Relaxed structures: BiGaO3

Films of BiGaO3 with (010) faces were cut to different thicknesses. Each has the bulk's composition, and bare surfaces. Indices refer to the conventional cell of the ordered crystal (Pmc21). The in-plane lattice was held at the bulk's, and all atoms relaxed.

BiGaO3 (Pmc21), relaxed in r2SCAN+rVV10:
{"group": "Pmc2_1", "cell": {"a": 3.643, "b": 5.821, "c": 5.962}, "sites": [["Bi", "2a", 0, 0.1755, 0.9935], ["Ga", "2b", 0.5, 0.3063, 0.4298], ["O", "2a", 0, 0.2282, 0.3586], ["O", "2b", 0.5, 0.0354, 0.6172], ["O", "2b", 0.5, 0.4386, 0.1134]]}

The (010) surface of BiGaO3 (Pmc21), 5.9 Å film, relaxed in HSE06:
10
Lattice="6.074 0 0 0 3.6242 0 0 0 18.3256" pbc="T T F"
O 1.725 1.812 6.93
Bi 0.253 0 7.326
O 3.993 0 7.587
Ga 3.297 1.812 7.867
O 5.841 1.812 8.65
O 2.804 1.812 9.675
Ga 0.26 1.812 10.458
O 0.956 0 10.738
Bi 3.29 0 10.999
O 4.762 1.812 11.395

The (010) surface of BiGaO3 (Pmc21), 5.9 Å film, relaxed in PBEsol:
10
Lattice="5.9908 0 0 0 3.6331 0 0 0 18.3256" pbc="T T F"
O 1.736 1.817 7.002
Bi 0.271 0 7.274
O 3.932 0 7.632
Ga 3.33 1.817 7.971
O 5.632 1.817 8.583
O 2.637 1.817 9.743
Ga 0.335 1.817 10.354
O 0.937 0 10.694
Bi 3.266 0 11.052
O 4.732 1.817 11.324

The (010) surface of BiGaO3 (Pmc21), 5.9 Å film, relaxed in r2SCAN:
10
Lattice="6.0301 0 0 0 3.6416 0 0 0 18.3256" pbc="T T F"
O 1.75 1.821 7.002
Bi 0.264 0 7.283
O 3.95 0 7.678
Ga 3.33 1.821 7.966
O 5.704 1.821 8.582
O 2.689 1.821 9.743
Ga 0.315 1.821 10.36
O 0.935 0 10.647
Bi 3.279 0 11.042
O 4.765 1.821 11.323

The (010) surface of BiGaO3 (Pmc21), 5.9 Å film, relaxed in r2SCAN+rVV10:
10
Lattice="5.9637 0 0 0 3.642 0 0 0 18.3256" pbc="T T F"
O 1.741 1.821 7.033
Bi 0.269 0 7.269
O 3.898 0 7.708
Ga 3.325 1.821 8.009
O 5.601 1.821 8.558
O 2.619 1.821 9.768
Ga 0.343 1.821 10.317
O 0.916 0 10.618
Bi 3.251 0 11.056
O 4.723 1.821 11.293

The (010) surface of BiGaO3 (Pmc21), 11.8 Å film, relaxed in HSE06:
20
Lattice="6.074 0 0 0 3.6242 0 0 0 24.2051" pbc="T T F"
O 1.367 1.812 6.848
O 3.722 0 7.449
Bi 6.019 0 7.433
Ga 2.945 1.812 7.751
O 5.698 1.812 8.864
O 2.578 1.812 9.554
Ga 0.73 1.812 10.372
O 1.163 0 10.8
Bi 3.33 0 11.02
O 5.702 1.812 11.943
O 2.665 1.812 12.262
Bi 0.293 0 13.185
O 4.2 0 13.405
Ga 3.767 1.812 13.833
O 5.615 1.812 14.651
O 2.661 1.812 15.341
Ga 5.982 1.812 16.455
O 0.685 0 16.757
Bi 2.982 0 16.772
O 4.404 1.812 17.358

The (010) surface of BiGaO3 (Pmc21), 11.8 Å film, relaxed in PBEsol:
20
Lattice="5.9908 0 0 0 3.6331 0 0 0 24.2051" pbc="T T F"
O 1.481 1.817 6.881
Bi 0.05 0 7.345
O 3.75 0 7.492
Ga 3.052 1.817 7.843
O 5.568 1.817 8.76
O 2.546 1.817 9.624
Ga 0.628 1.817 10.317
O 1.042 0 10.758
Bi 3.246 0 11.087
O 5.445 1.817 11.851
O 2.45 1.817 12.354
Bi 0.251 0 13.118
O 4.037 0 13.447
Ga 3.624 1.817 13.888
O 5.542 1.817 14.581
O 2.573 1.817 15.446
Ga 0.057 1.817 16.362
O 0.755 0 16.713
Bi 3.045 0 16.86
O 4.476 1.817 17.324

The (010) surface of BiGaO3 (Pmc21), 11.8 Å film, relaxed in r2SCAN:
20
Lattice="6.0301 0 0 0 3.6416 0 0 0 24.2051" pbc="T T F"
O 1.407 1.821 6.858
Bi 6.011 0 7.41
O 3.713 0 7.486
Ga 2.975 1.821 7.786
O 5.63 1.821 8.842
O 2.558 1.821 9.578
Ga 0.694 1.821 10.364
O 1.115 0 10.779
Bi 3.304 0 11.03
O 5.604 1.821 11.922
O 2.589 1.821 12.283
Bi 0.289 0 13.175
O 4.13 0 13.426
Ga 3.709 1.821 13.842
O 5.573 1.821 14.628
O 2.615 1.821 15.363
Ga 5.99 1.821 16.419
O 0.698 0 16.719
Bi 2.996 0 16.795
O 4.422 1.821 17.347

The (010) surface of BiGaO3 (Pmc21), 11.8 Å film, relaxed in r2SCAN+rVV10:
20
Lattice="5.9637 0 0 0 3.642 0 0 0 24.2051" pbc="T T F"
O 1.452 1.821 6.896
Bi 0.033 0 7.39
O 3.707 0 7.529
Ga 3.017 1.821 7.844
O 5.543 1.821 8.807
O 2.527 1.821 9.617
Ga 0.641 1.821 10.351
O 1.053 0 10.759
Bi 3.247 0 11.054
O 5.467 1.821 11.893
O 2.485 1.821 12.312
Bi 0.265 0 13.152
O 4.035 0 13.446
Ga 3.623 1.821 13.854
O 5.509 1.821 14.588
O 2.561 1.821 15.398
Ga 0.035 1.821 16.361
O 0.725 0 16.677
Bi 3.015 0 16.815
O 4.434 1.821 17.309

The (010) surface of BiGaO3 (Pmc21), 17.6 Å film, relaxed in HSE06:
30
Lattice="6.074 0 0 0 3.6242 0 0 0 30.0847" pbc="T T F"
O 1.313 1.812 6.868
Bi 5.952 0 7.409
O 3.654 0 7.48
Ga 2.887 1.812 7.787
O 5.614 1.812 8.835
O 2.488 1.812 9.585
Ga 0.624 1.812 10.356
O 1.051 0 10.799
Bi 3.218 0 11.066
O 5.565 1.812 11.911
O 2.543 1.812 12.313
Bi 0.164 0 13.153
O 4.093 0 13.455
Ga 3.626 1.812 13.907
O 5.57 1.812 14.69
O 2.533 1.812 15.394
Ga 0.589 1.812 16.178
O 1.056 0 16.629
Bi 3.201 0 16.932
O 5.58 1.812 17.772
O 2.528 1.812 18.174
Bi 0.181 0 19.019
O 4.088 0 19.286
Ga 3.661 1.812 19.728
O 5.525 1.812 20.499
O 2.577 1.812 21.25
Ga 5.924 1.812 22.298
O 0.617 0 22.605
Bi 2.915 0 22.675
O 4.35 1.812 23.217

The (010) surface of BiGaO3 (Pmc21), 17.6 Å film, relaxed in PBEsol:
30
Lattice="5.9908 0 0 0 3.6331 0 0 0 30.0847" pbc="T T F"
O 1.423 1.817 6.887
Bi 5.979 0 7.337
O 3.689 0 7.498
Ga 2.994 1.817 7.853
O 5.501 1.817 8.752
O 2.478 1.817 9.632
Ga 0.563 1.817 10.308
O 0.969 0 10.759
Bi 3.176 0 11.105
O 5.372 1.817 11.842
O 2.382 1.817 12.369
Bi 0.167 0 13.099
O 3.975 0 13.456
Ga 3.538 1.817 13.926
O 5.493 1.817 14.626
O 2.498 1.817 15.459
Ga 0.543 1.817 16.159
O 0.98 0 16.628
Bi 3.163 0 16.985
O 5.377 1.817 17.716
O 2.377 1.817 18.243
Bi 0.181 0 18.98
O 3.964 0 19.325
Ga 3.558 1.817 19.777
O 5.474 1.817 20.453
O 2.506 1.817 21.333
Ga 5.989 1.817 22.232
O 0.693 0 22.587
Bi 2.984 0 22.748
O 4.418 1.817 23.198

The (010) surface of BiGaO3 (Pmc21), 17.6 Å film, relaxed in r2SCAN:
30
Lattice="6.0301 0 0 0 3.6416 0 0 0 30.0847" pbc="T T F"
O 1.344 1.821 6.879
Bi 5.94 0 7.405
O 3.642 0 7.512
Ga 2.91 1.821 7.817
O 5.549 1.821 8.835
O 2.472 1.821 9.605
Ga 0.604 1.821 10.361
O 1.018 0 10.791
Bi 3.21 0 11.07
O 5.499 1.821 11.915
O 2.494 1.821 12.32
Bi 0.179 0 13.159
O 4.042 0 13.461
Ga 3.594 1.821 13.904
O 5.515 1.821 14.69
O 2.5 1.821 15.395
Ga 0.579 1.821 16.18
O 1.027 0 16.624
Bi 3.194 0 16.925
O 5.509 1.821 17.764
O 2.484 1.821 18.17
Bi 0.195 0 19.015
O 4.033 0 19.294
Ga 3.619 1.821 19.723
O 5.487 1.821 20.48
O 2.534 1.821 21.25
Ga 5.925 1.821 22.267
O 0.627 0 22.573
Bi 2.925 0 22.68
O 4.36 1.821 23.206

The (010) surface of BiGaO3 (Pmc21), 17.6 Å film, relaxed in r2SCAN+rVV10:
30
Lattice="5.9637 0 0 0 3.642 0 0 0 30.0847" pbc="T T F"
O 1.367 1.821 6.921
Bi 5.914 0 7.424
O 3.626 0 7.552
Ga 2.932 1.821 7.868
O 5.468 1.821 8.844
O 2.45 1.821 9.641
Ga 0.578 1.821 10.379
O 0.983 0 10.799
Bi 3.18 0 11.09
O 5.405 1.821 11.928
O 2.428 1.821 12.337
Bi 0.186 0 13.167
O 3.978 0 13.467
Ga 3.544 1.821 13.905
O 5.445 1.821 14.683
O 2.463 1.821 15.402
Ga 0.563 1.821 16.179
O 0.996 0 16.617
Bi 3.168 0 16.917
O 5.409 1.821 17.748
O 2.424 1.821 18.157
Bi 0.199 0 18.995
O 3.965 0 19.286
Ga 3.56 1.821 19.706
O 5.432 1.821 20.443
O 2.486 1.821 21.24
Ga 5.913 1.821 22.217
O 0.644 0 22.533
Bi 2.932 0 22.661
O 4.349 1.821 23.164
